Relaxed structures from a DFT study of SnO2 (P42/mnm) with Ge on 2.08% of the Sn sites (5.7×10²⁰ cm⁻³); periodic array of neutral dopants, at the undoped r2SCAN lattice

They can include metastable forms, forms that only their symmetry keeps from distorting, and reference structures, such as a clean host or a free molecule. Many lattices were held, and may come from another functional.

A doped cell (1 Ge, 96 O and 47 Sn atoms), relaxed in r2SCAN on the undoped crystal's lattice:
144
Lattice="-9.5187 9.5187 0 -9.5187 -9.5187 0 9.5187 0 9.6027" pbc="T T T"
O -8.138 -8.138 0
O -10.988 -6.19 0
O -6.236 -6.236 0
Sn -9.521 -4.753 0
Sn -4.759 -4.759 0
O -12.82 -3.301 0
O -8.066 -3.299 0
O -3.282 -3.282 0
O -15.709 -1.469 0
O -10.973 -1.454 0
O -6.219 -1.453 0
O -1.38 -1.38 0
Sn -14.272 -0.002 0
Sn -9.519 0 0
Sn -4.766 0.002 0
Ge 0 0 0
O -12.818 1.453 0
O -8.064 1.454 0
O -3.329 1.469 0
O -10.971 3.299 0
O -6.218 3.301 0
Sn -9.517 4.753 0
Sn -4.759 4.759 0
O -8.05 6.19 0
O -0.888 0.888 1.472
O -8.631 8.631 1.472
Sn -7.169 -7.169 1.585
O -8.6 -5.689 1.595
O -10.439 -3.83 1.605
O -5.685 -3.834 1.594
Sn -11.897 -2.378 1.604
Sn -7.143 -2.376 1.603
Sn -2.349 -2.349 1.585
O -13.348 -0.92 1.605
O -8.598 -0.921 1.611
O -3.829 -0.919 1.595
O -15.208 0.919 1.595
O -10.44 0.921 1.611
O -5.689 0.92 1.605
Sn -11.895 2.376 1.603
Sn -7.141 2.378 1.604
Sn -2.363 2.363 1.583
O -13.353 3.834 1.594
O -8.598 3.83 1.605
O -3.83 3.83 1.602
O -10.438 5.689 1.595
O -5.689 5.689 1.602
Sn -7.156 7.156 1.583
Sn 0 0 3.138
O -6.221 -6.221 3.185
Sn -9.516 -4.761 3.199
Sn -4.759 -4.759 3.198
O -8.064 -3.302 3.206
O -3.298 -3.298 3.185
O -10.974 -1.455 3.212
O -6.217 -1.455 3.206
O -1.448 -1.448 3.195
Sn -14.28 0.003 3.199
Sn -9.519 0 3.227
Sn -4.758 -0.003 3.199
O -3.28 1.436 3.186
O 1.448 1.448 3.195
O -12.821 1.455 3.206
O -8.063 1.455 3.212
O -10.973 3.302 3.206
O -6.215 3.304 3.203
O -1.436 3.28 3.186
Sn -9.521 4.761 3.199
Sn -4.759 4.759 3.195
O -8.082 6.239 3.186
O -3.304 6.215 3.203
O -6.239 8.082 3.186
O -5.678 -8.59 4.802
Sn -7.135 -7.135 4.794
Sn -2.375 -7.143 4.81
O -8.59 -5.678 4.802
O -3.833 -5.686 4.802
O -5.686 -3.833 4.802
O -0.929 -3.841 4.802
Sn -7.143 -2.375 4.81
Sn -2.383 -2.383 4.794
Sn 2.375 -2.375 4.793
O -8.598 -0.921 4.837
O -3.841 -0.929 4.802
O 0.921 -0.921 4.766
O -10.439 0.921 4.837
O -5.678 0.929 4.801
O -0.921 0.921 4.766
Sn -7.135 2.383 4.809
Sn -2.375 2.375 4.793
O -8.59 3.841 4.801
O -3.833 3.833 4.8
O -5.686 5.686 4.8
O -0.929 5.678 4.801
Sn -2.383 7.135 4.809
O -3.841 8.59 4.801
O -3.28 -8.082 6.417
O -6.215 -6.215 6.399
O -1.436 -6.239 6.417
Sn -4.759 -4.759 6.408
Sn 0.003 -4.761 6.403
O -8.082 -3.28 6.417
O -3.304 -3.304 6.399
O 1.455 -3.302 6.397
O -1.455 -1.455 6.391
O 3.302 -1.455 6.397
O -10.967 -1.448 6.408
O -6.239 -1.436 6.417
Sn -4.761 0.003 6.403
Sn 0 0 6.376
Sn 4.761 -0.003 6.403
O -8.071 1.448 6.408
O -3.302 1.455 6.397
O 1.455 1.455 6.391
O -6.221 3.298 6.418
O -1.455 3.302 6.397
Sn -4.759 4.759 6.404
Sn -0.003 4.761 6.403
O -3.298 6.221 6.418
Sn -9.519 0 6.464
Sn -2.363 -7.156 8.02
O -3.83 -5.689 8
O 0.919 -5.689 8.008
O -5.689 -3.83 8
O -0.92 -3.83 7.998
O 3.834 -3.834 8.008
Sn -7.156 -2.363 8.02
Sn -2.378 -2.378 7.999
Sn 2.376 -2.376 8
O -3.83 -0.92 7.998
O 0.921 -0.921 7.991
O 5.689 -0.919 8.008
O -5.689 0.919 8.008
O -0.921 0.921 7.991
O 3.83 0.92 7.998
Sn -7.169 2.349 8.018
Sn -2.376 2.376 8
Sn 2.378 2.378 7.999
O -3.834 3.834 8.008
O 0.92 3.83 7.998
O -0.919 5.689 8.008
Sn -2.349 7.169 8.018
O -0.888 -8.631 8.131
O -8.631 -0.888 8.131
